Crystal record: CoC4N2H4I2 (Cmmm)

CoC4N2H4I2 was modelled from CoC4N2H4Cl2 (Cmmm) by replacing Cl by I.

How was it computed?
We optimised the atoms and lattice with plane-wave rVV10 in our DFT code, keeping the symmetry.

Computing times, on virtual CPUs of a shared AMD EPYC server
Method | k-points | One run
rVV10 (our DFT code) | 5×5×9 | 58 s on 1 CPU
r2SCAN+rVV10 (VASP) | 5×5×9 | not given
HISS (our DFT code) | 3×3×5 | 81 s on 2 CPUs
HSE06 (our DFT code) | 5×5×9 | 77 s on 8 CPUs
HSE06 (VASP) | 3×3×5 | not given
One run is the wall time to compute the 13-atom cell from scratch, at fixed geometry with those k-points, plus any analysis of its bands, orbitals and charges, which differs between methods.

The formation energy's elemental references include diamond-cubic C and the I2 molecule. The density of states is a broadened average over interpolated bands, and can be 20% or more from the value at the Fermi level itself. Bulk CoC4N2H4I2 was computed with parallel spins. At its relaxed geometry under rVV10, the lower of two antiparallel starts ends within 15 meV per magnetic atom, so the true order is left open. The geometry comes from the rVV10 functional, which tends to make lattice constants too large, by up to about 3%.

Where are the atoms?
The crystal is orthorhombic (Cmmm). Its primitive cell in POSCAR format:
CoC4N2H4I2
1.0
3.3891 -6.5072 0
3.3891 6.5072 0
0 0 4.0811
H C N I Co
4 4 2 2 1
Direct
0.8414 0.5206 0
0.1586 0.4794 0
0.5206 0.8414 0
0.4794 0.1586 0
0.6903 0.5144 0
0.3097 0.4856 0
0.5144 0.6903 0
0.4856 0.3097 0
0.2898 0.2898 0
0.7102 0.7102 0
0.8536 0.1464 0.5
0.1464 0.8536 0.5
0 0 0

What does the calculation predict?
Property | rVV10
Formation energy (eV/atom) | −0.157
Spin moment per atom (μB) | 0.08
Volume per atom (Å³) | 13.85
Density of states within 0.4 eV of E_F (states/eV per atom) | 0.14

It has no band gap in rVV10, and the states at the Fermi level are mainly Co d and I p. PBEsol+DMFT in the program w2dynamics has no result, as its moments came out too far above those with which the cell was relaxed.

What is known of its stability?
At 0 K, rVV10 finds it unstable, with imaginary vibration at the zone centre (down to 63i cm⁻¹).